Relaxed structures: Ga4SeS3

In Ga4SeS3, one Ga atom in 24 (site 4 of 4) was replaced by In or Pb. All runs used one cell of 48 atoms, in which the atoms and the lattice relaxed.

Ga4SeS3 (C2/m), relaxed in r2SCAN+D3(BJ):
{"group": "C2/m", "cell": {"a": 15.833, "b": 3.633, "c": 12.569, "beta": 97.42}, "sites": [["Ga", "4i", 0.0761, 0.5, 0.2602], ["Ga", "4i", 0.0773, 0, 0.51], ["Ga", "4i", 0.0774, 0, 0.0136], ["Ga", "4i", 0.0786, 0.5, 0.767], ["S", "4i", 0.1427, 0.5, 0.4365], ["S", "4i", 0.1437, 0, 0.1901], ["S", "4i", 0.1451, 0.5, 0.9439], ["Se", "4i", 0.1544, 0, 0.692]]}

Ga4SeS3 (C2/m), relaxed in r2SCAN+rVV10:
{"group": "C2/m", "cell": {"a": 15.845, "b": 3.634, "c": 12.572, "beta": 97.42}, "sites": [["Ga", "4i", 0.0761, 0.5, 0.2602], ["Ga", "4i", 0.0773, 0, 0.5101], ["Ga", "4i", 0.0774, 0, 0.0136], ["Ga", "4i", 0.0785, 0.5, 0.767], ["S", "4i", 0.1429, 0.5, 0.4366], ["S", "4i", 0.1439, 0, 0.1901], ["S", "4i", 0.1452, 0.5, 0.9439], ["Se", "4i", 0.1545, 0, 0.692]]}

In substituting for Ga (site 4 of 4) in Ga4SeS3 (C2/m), 1 in 24, relaxed in r2SCAN+D3(BJ):
48
Lattice="7.9342 -5.4661 -0.0094 7.9342 5.4661 -0.0094 -1.5997 0 12.5073" pbc="T T T"
Ga 9.144 -1.822 0.161
Ga 1.203 0 0.164
Ga 9.137 1.822 0.154
S 5.559 -3.628 0.72
S 5.559 -0.016 0.72
S 5.555 3.644 0.69
S 9.916 -1.822 2.362
S 1.959 0.001 2.37
S 9.893 1.821 2.361
Ga 6.328 -3.625 2.915
Ga 6.328 -0.02 2.915
Ga 6.316 3.644 2.898
Ga 8.727 -3.636 3.244
Ga 8.727 -0.008 3.244
Ga 8.716 3.644 3.242
Se 12.943 0.015 3.813
Se 5.008 1.807 3.822
Se 4.997 -1.822 3.868
S 9.487 -3.647 5.445
S 9.487 0.003 5.445
S 9.49 3.644 5.442
Ga 5.928 -1.822 6.132
Ga 13.848 -0.009 6.086
Ga 5.914 1.831 6.095
Ga 8.34 -1.822 6.365
Ga 0.399 -0.006 6.373
Ga 8.333 1.828 6.364
S 4.689 3.644 6.9
S 4.786 -3.652 7.048
S 4.786 0.007 7.048
Se 9.248 -1.822 8.644
Se 1.383 0.026 8.627
Se 9.317 1.796 8.617
In 5.557 3.644 9.249
Ga 5.539 -3.647 9.259
Ga 5.539 0.003 9.259
Ga 7.949 -3.661 9.583
Ga 7.949 0.017 9.583
Ga 8.102 3.644 9.604
S 4.384 -1.822 10.128
S 12.195 0.112 10.174
S 4.261 1.71 10.184
S 8.72 -3.646 11.79
S 8.72 0.002 11.79
S 8.763 3.644 11.833
Ga 5.141 -1.822 12.334
Ga 13.056 0.019 12.325
Ga 5.122 1.803 12.335

In substituting for Ga (site 4 of 4) in Ga4SeS3 (C2/m), 1 in 24, relaxed in rVV10:
48
Lattice="7.9289 -5.5863 -0.0201 7.9289 5.5863 -0.0201 -1.6151 0 12.7751" pbc="T T T"
Ga 9.157 1.862 0.144
Ga 9.163 -1.862 0.151
Ga 1.228 0 0.164
S 5.508 -3.708 0.724
S 5.508 -0.016 0.724
S 5.504 3.724 0.695
S 9.942 -1.862 2.397
S 1.993 0.001 2.414
S 9.922 1.861 2.394
Ga 6.278 3.724 2.947
Ga 6.29 -3.707 2.965
Ga 6.29 -0.017 2.965
Ga 8.736 -3.718 3.302
Ga 8.736 -0.006 3.302
Ga 8.725 3.724 3.297
Se 4.933 -1.862 3.939
Se 12.871 0.014 3.875
Se 4.942 1.848 3.895
S 9.513 -3.729 5.548
S 9.513 0.005 5.548
S 9.517 3.724 5.54
Ga 13.805 -0.006 6.195
Ga 5.876 1.868 6.215
Ga 5.893 -1.862 6.252
Ga 8.353 -1.862 6.49
Ga 0.414 -0.008 6.506
Ga 8.343 1.87 6.486
S 4.639 3.724 7.04
S 4.733 -3.728 7.191
S 4.733 0.004 7.191
Se 9.289 -1.862 8.819
Se 1.422 0.029 8.81
Se 9.351 1.833 8.79
Ga 5.506 -3.725 9.445
Ga 5.506 0.001 9.445
In 5.517 3.724 9.436
Ga 7.96 -3.737 9.784
Ga 7.96 0.013 9.784
Ga 8.112 3.724 9.8
S 4.333 -1.862 10.34
S 12.141 0.116 10.38
S 4.212 1.746 10.4
S 8.745 -3.725 12.036
S 8.745 0.001 12.036
S 8.787 3.724 12.076
Ga 5.095 -1.862 12.594
Ga 13.007 0.019 12.576
Ga 5.078 1.843 12.596

In substituting for Ga (site 4 of 4) in Ga4SeS3 (C2/m), 1 in 24, relaxed in r2SCAN+rVV10:
48
Lattice="7.9413 -5.4692 -0.0073 7.9413 5.4692 -0.0073 -1.5978 0 12.513" pbc="T T T"
Ga 9.154 -1.823 0.165
Ga 1.206 -0.001 0.163
Ga 9.147 1.824 0.156
S 5.561 -3.63 0.72
S 5.561 -0.016 0.72
S 5.557 3.646 0.692
S 9.931 -1.823 2.368
S 1.967 0 2.371
S 9.908 1.823 2.363
Ga 6.333 -3.627 2.918
Ga 6.333 -0.019 2.918
Ga 6.322 3.646 2.901
Ga 8.738 -3.64 3.248
Ga 8.738 -0.007 3.248
Ga 8.727 3.646 3.247
Se 12.952 0.015 3.819
Se 5.011 1.808 3.826
Se 4.999 -1.823 3.872
S 9.504 3.646 5.449
S 9.502 -3.648 5.452
S 9.502 0.002 5.452
Ga 5.933 -1.823 6.137
Ga 13.86 -0.009 6.093
Ga 5.919 1.832 6.1
Ga 8.351 -1.823 6.371
Ga 0.402 -0.006 6.376
Ga 8.343 1.829 6.369
S 4.69 3.646 6.904
S 4.787 -3.653 7.052
S 4.787 0.007 7.052
Se 1.391 0.027 8.631
Se 9.332 1.796 8.623
Se 9.261 -1.823 8.652
Ga 5.544 -3.649 9.263
Ga 5.544 0.002 9.263
In 5.563 3.646 9.254
Ga 7.959 -3.663 9.59
Ga 7.959 0.017 9.59
Ga 8.113 3.646 9.61
S 4.384 -1.823 10.134
S 12.203 0.113 10.182
S 4.262 1.71 10.189
S 8.735 -3.648 11.798
S 8.735 0.002 11.798
S 8.779 3.646 11.841
Ga 5.146 -1.823 12.341
Ga 13.07 0.019 12.335
Ga 5.128 1.804 12.342

Pb substituting for Ga (site 4 of 4) in Ga4SeS3 (C2/m), 1 in 24, spin-polarized, relaxed in r2SCAN+D3(BJ):
48
Lattice="7.9386 -5.4869 -0.0002 7.9386 5.4869 -0.0002 -1.5854 0 12.575" pbc="T T T"
Ga 9.162 -1.829 0.176
Ga 1.212 0.002 0.173
Ga 9.15 1.827 0.172
S 5.575 3.658 0.7
S 5.583 -3.625 0.754
S 5.583 -0.033 0.754
S 9.941 -1.829 2.381
S 1.953 0.007 2.387
S 9.891 1.822 2.387
Ga 6.346 -3.616 2.945
Ga 6.346 -0.042 2.945
Ga 6.321 3.658 2.912
Ga 8.745 -3.638 3.275
Ga 8.745 -0.02 3.275
Ga 8.722 3.658 3.265
Se 12.967 0.034 3.817
Se 5.028 1.795 3.817
Se 5.005 -1.829 3.92
S 9.48 -3.667 5.489
S 9.48 0.009 5.489
S 9.492 3.658 5.471
Ga 13.838 -0.014 6.099
Ga 5.9 1.843 6.099
Ga 5.935 -1.829 6.186
Ga 8.349 -1.829 6.413
Ga 0.388 -0.017 6.397
Ga 8.327 1.846 6.397
S 4.6 3.658 6.735
S 4.809 -3.671 7.105
S 4.809 0.014 7.105
Se 1.43 0.07 8.637
Se 9.368 1.759 8.637
Se 9.243 -1.829 8.707
Ga 5.547 -3.665 9.331
Ga 5.547 0.007 9.331
Pb 5.497 3.658 9.26
Ga 7.964 -3.684 9.653
Ga 7.964 0.027 9.653
Ga 8.316 3.658 9.72
S 4.424 -1.829 10.195
S 12.126 0.235 10.328
S 4.188 1.594 10.328
S 8.74 -3.664 11.862
S 8.74 0.006 11.862
S 8.838 3.658 11.988
Ga 5.171 -1.829 12.413
Ga 13.078 0.035 12.423
Ga 5.14 1.794 12.423

Pb substituting for Ga (site 4 of 4) in Ga4SeS3 (C2/m), 1 in 24, spin-polarized, relaxed in rVV10:
48
Lattice="7.9263 -5.611 -0.0213 7.9263 5.611 -0.0213 -1.6164 0 12.8534" pbc="T T T"
Ga 9.166 -1.87 0.157
Ga 1.23 0.008 0.18
Ga 9.156 1.863 0.159
S 5.519 -3.708 0.749
S 5.519 -0.033 0.749
S 5.518 3.741 0.696
S 9.95 -1.87 2.406
S 1.983 0.006 2.436
S 9.91 1.864 2.415
Ga 6.293 -3.703 2.989
Ga 6.293 -0.038 2.989
Ga 6.272 3.741 2.957
Ga 8.738 -3.723 3.321
Ga 8.738 -0.018 3.321
Ga 8.719 3.741 3.311
Se 12.875 0.03 3.868
Se 4.949 1.841 3.89
Se 4.93 -1.87 3.986
S 9.497 -3.747 5.577
S 9.497 0.006 5.577
S 9.503 3.741 5.562
Ga 13.784 -0.006 6.195
Ga 5.858 1.876 6.216
Ga 5.887 -1.87 6.3
Ga 8.349 -1.87 6.529
Ga 0.401 -0.012 6.528
Ga 8.328 1.882 6.507
S 4.562 3.741 6.908
S 4.742 -3.751 7.246
S 4.742 0.011 7.246
Se 1.46 0.086 8.818
Se 9.387 1.784 8.797
Se 9.271 -1.87 8.875
Ga 5.496 -3.738 9.515
Ga 5.496 -0.003 9.515
Pb 5.449 3.741 9.469
Ga 7.955 -3.757 9.846
Ga 7.955 0.017 9.846
Ga 8.32 3.741 9.898
S 4.345 -1.87 10.404
S 12.052 0.238 10.512
S 4.126 1.633 10.533
S 8.734 -3.744 12.104
S 8.734 0.003 12.104
S 8.818 3.741 12.228
Ga 5.098 -1.87 12.672
Ga 12.998 0.039 12.665
Ga 5.071 1.832 12.686

Pb substituting for Ga (site 4 of 4) in Ga4SeS3 (C2/m), 1 in 24, spin-polarized, relaxed in r2SCAN+rVV10:
48
Lattice="7.9435 -5.4867 0.0008 7.9435 5.4867 0.0008 -1.5847 0 12.5789" pbc="T T T"
Ga 9.169 -1.829 0.177
Ga 1.216 0.001 0.174
Ga 9.16 1.828 0.175
S 5.576 3.658 0.701
S 5.587 -3.626 0.752
S 5.587 -0.032 0.752
S 9.951 -1.829 2.384
S 1.959 0.007 2.391
S 9.903 1.822 2.392
Ga 6.351 -3.616 2.945
Ga 6.351 -0.042 2.945
Ga 6.326 3.658 2.914
Ga 8.751 -3.638 3.278
Ga 8.751 -0.02 3.278
Ga 8.728 3.658 3.269
Se 12.973 0.034 3.817
Se 5.029 1.795 3.817
Se 5.006 -1.829 3.92
S 9.486 -3.668 5.494
S 9.486 0.01 5.494
S 9.5 3.658 5.476
Ga 13.842 -0.017 6.102
Ga 5.899 1.845 6.101
Ga 5.937 -1.829 6.188
Ga 8.353 -1.829 6.418
Ga 0.385 -0.019 6.402
Ga 8.328 1.848 6.403
S 4.588 3.658 6.73
S 4.806 -3.671 7.108
S 4.806 0.014 7.108
Se 1.432 0.069 8.641
Se 9.376 1.76 8.642
Se 9.252 -1.829 8.712
Ga 5.55 -3.666 9.333
Ga 5.55 0.008 9.333
Pb 5.511 3.658 9.253
Ga 7.969 -3.684 9.658
Ga 7.969 0.027 9.658
Ga 8.327 3.658 9.735
S 4.423 -1.829 10.198
S 12.137 0.226 10.33
S 4.193 1.603 10.329
S 8.751 -3.664 11.867
S 8.751 0.006 11.867
S 8.858 3.658 12.002
Ga 5.177 -1.829 12.415
Ga 13.092 0.032 12.427
Ga 5.148 1.797 12.427
